Relaxed structures: Mg3BN3

In Mg3BN3, one Mg atom in 18 (4-fold site) was replaced by Fe, Te or Pb. All runs used one cell of 42 atoms, in which the atoms and the lattice relaxed.

Fe substituting for Mg (4-fold site) in Mg3BN3 (P63/mmc), 1 in 18, spin-polarized, relaxed in r2SCAN (VASP):
{"group": "P31m", "cell": {"a": 6.112, "c": 15.955}, "sites": [["B", "3c", 0, 0.6672, 0.4996], ["B", "3c", 0, 0.669, 0.0013], ["Fe", "1a", 0, 0, 0.126], ["Mg", "1a", 0, 0, 0.3769], ["Mg", "2b", "1/3", "2/3", 0.1216], ["Mg", "2b", "1/3", "2/3", 0.3764], ["Mg", "3c", 0, 0.3335, 0.6229], ["Mg", "3c", 0, 0.3337, 0.8782], ["Mg", "3c", 0, 0.6643, 0.2463], ["Mg", "3c", 0, 0.6669, 0.7507], ["N", "1a", 0, 0, 0.2486], ["N", "2b", "1/3", "2/3", 0.2492], ["N", "3c", 0, 0.3335, 0.7505], ["N", "3c", 0, 0.6661, 0.0853], ["N", "3c", 0, 0.6667, 0.5836], ["N", "3c", 0, 0.6675, 0.9173], ["N", "3c", 0, 0.6676, 0.4157]]}

Fe substituting for Mg (4-fold site) in Mg3BN3 (P63/mmc), 1 in 18, spin-polarized, relaxed in PBEsol (VASP):
{"group": "P31m", "cell": {"a": 6.121, "c": 15.941}, "sites": [["B", "3c", 0, 0.6676, 0.4992], ["B", "3c", 0, 0.6723, 0.0022], ["Fe", "1a", 0, 0, 0.1267], ["Mg", "1a", 0, 0, 0.3765], ["Mg", "2b", "1/3", "2/3", 0.1208], ["Mg", "2b", "1/3", "2/3", 0.3762], ["Mg", "3c", 0, 0.3336, 0.6227], ["Mg", "3c", 0, 0.3341, 0.8789], ["Mg", "3c", 0, 0.6633, 0.2451], ["Mg", "3c", 0, 0.667, 0.7508], ["N", "1a", 0, 0, 0.2469], ["N", "2b", "1/3", "2/3", 0.2487], ["N", "3c", 0, 0.3337, 0.7508], ["N", "3c", 0, 0.6668, 0.5837], ["N", "3c", 0, 0.6678, 0.9178], ["N", "3c", 0, 0.6681, 0.4147], ["N", "3c", 0, 0.6716, 0.0869]]}

Te substituting for Mg (4-fold site) in Mg3BN3 (P63/mmc), 1 in 18, relaxed in r2SCAN (VASP) (doubtful: the result may have an error that comes from the set-up or the analysis):
42
Lattice="-0.0259 6.1942 -0.0016 -5.3773 -3.0747 -0.0016 0.0074 -0.0043 15.994" pbc="T T T"
B -1.968 3.196 0.149
N -3.294 0.293 1.15
N -0.116 5.796 1.15
N -2.18 3.319 1.444
Te -4.884 -1.3 2.026
Mg -1.867 -0.922 1.977
Mg -3.729 2.093 1.975
Mg -1.875 3.143 3.634
N -0.074 2.103 4.017
N -1.788 -1.016 4.055
N -3.608 2.072 4.054
Mg -5.398 3.036 4.249
Mg -3.518 0.053 4.251
Mg -3.506 2.146 6.072
Mg -0.113 2.125 6.076
Mg -1.828 5.053 6.072
N -3.616 0.005 6.549
N -0.002 0.024 6.55
N -1.798 3.098 6.836
B -3.606 0.01 7.897
B -0.002 0.013 7.898
B -1.806 3.103 8.182
N -3.594 0.018 9.231
N -0.003 0 9.233
N -1.815 3.108 9.511
Mg -3.666 -2.002 9.997
Mg -1.797 0.946 9.994
Mg -5.311 1.098 9.993
Mg -1.821 3.111 11.812
N -3.587 -2.048 12.007
N -1.795 1.043 12.004
N -0.017 4.123 12.004
Mg -3.593 0.022 12.187
Mg -0.006 -0.003 12.188
Mg -1.777 1.156 14.039
Mg -3.534 4.1 14.046
Mg -0.106 4.051 14.039
N -3.601 0.022 14.507
N -0.01 0.004 14.509
N -1.815 3.108 14.795
B -3.468 0.159 15.828
B -0.088 6.014 15.828

Te substituting for Mg (4-fold site) in Mg3BN3 (P63/mmc), 1 in 18, relaxed in PBEsol (VASP) (doubtful: the result may have an error that comes from the set-up or the analysis):
42
Lattice="-0.0234 6.1966 -0.0008 -5.3781 -3.078 -0.0008 0.0037 -0.0021 16.0315" pbc="T T T"
B -1.959 3.193 0.16
N -3.308 0.279 1.158
N -0.11 5.817 1.158
N -2.163 3.31 1.466
Te -4.879 -1.305 2.014
Mg -1.862 -0.92 1.987
Mg -3.727 2.087 1.987
Mg -1.871 3.141 3.657
N -0.069 2.101 4.02
N -1.79 -1.016 4.066
N -3.609 2.072 4.065
Mg -3.526 0.048 4.259
Mg -5.398 3.044 4.258
Mg -3.507 2.147 6.091
Mg -0.115 2.128 6.09
Mg -1.828 5.056 6.091
N -3.619 0.005 6.561
N -0.005 0.027 6.561
N -1.799 3.1 6.853
B -3.61 0.01 7.915
B -0.005 0.017 7.916
B -1.808 3.105 8.206
N -3.598 0.019 9.257
N -0.007 0.002 9.258
N -1.818 3.111 9.542
Mg -3.672 -2.002 10.016
Mg -1.8 0.946 10.014
Mg -5.312 1.1 10.013
Mg -1.823 3.114 11.838
N -3.59 -2.049 12.035
N -1.798 1.045 12.031
N -0.019 4.127 12.031
Mg -3.596 0.022 12.208
Mg -0.008 -0.001 12.208
Mg -1.78 1.159 14.073
Mg -3.532 4.1 14.082
Mg -0.109 4.054 14.073
N -3.604 0.022 14.535
N -0.012 0.005 14.536
N -1.815 3.109 14.837
B -3.476 0.155 15.864
B -0.087 6.024 15.864

Pb substituting for Mg (4-fold site) in Mg3BN3 (P63/mmc), 1 in 18, relaxed in r2SCAN (VASP):
{"group": "P31m", "cell": {"a": 6.205, "c": 15.975}, "sites": [["B", "3c", 0, 0.6257, 0.9959], ["B", "3c", 0, 0.6676, 0.4999], ["Mg", "1a", 0, 0, 0.3799], ["Mg", "2b", "1/3", "2/3", 0.1252], ["Mg", "2b", "1/3", "2/3", 0.3806], ["Mg", "3c", 0, 0.3278, 0.8779], ["Mg", "3c", 0, 0.3325, 0.6244], ["Mg", "3c", 0, 0.661, 0.2554], ["Mg", "3c", 0, 0.6646, 0.7538], ["N", "1a", 0, 0, 0.2508], ["N", "2b", "1/3", "2/3", 0.2537], ["N", "3c", 0, 0.3316, 0.7505], ["N", "3c", 0, 0.591, 0.0781], ["N", "3c", 0, 0.6635, 0.9132], ["N", "3c", 0, 0.6661, 0.5834], ["N", "3c", 0, 0.6687, 0.4156], ["Pb", "1a", 0, 0, 0.1059]]}

Pb substituting for Mg (4-fold site) in Mg3BN3 (P63/mmc), 1 in 18, relaxed in PBEsol (VASP):
{"group": "P31m", "cell": {"a": 6.209, "c": 16.002}, "sites": [["B", "3c", 0, 0.627, 0.996], ["B", "3c", 0, 0.6676, 0.5], ["Mg", "1a", 0, 0, 0.3801], ["Mg", "2b", "1/3", "2/3", 0.1253], ["Mg", "2b", "1/3", "2/3", 0.3806], ["Mg", "3c", 0, 0.3279, 0.878], ["Mg", "3c", 0, 0.3325, 0.6242], ["Mg", "3c", 0, 0.6615, 0.255], ["Mg", "3c", 0, 0.6647, 0.7535], ["N", "1a", 0, 0, 0.2506], ["N", "2b", "1/3", "2/3", 0.2537], ["N", "3c", 0, 0.3317, 0.7505], ["N", "3c", 0, 0.5943, 0.0787], ["N", "3c", 0, 0.6637, 0.913], ["N", "3c", 0, 0.6661, 0.5839], ["N", "3c", 0, 0.6687, 0.4154], ["Pb", "1a", 0, 0, 0.1057]]}
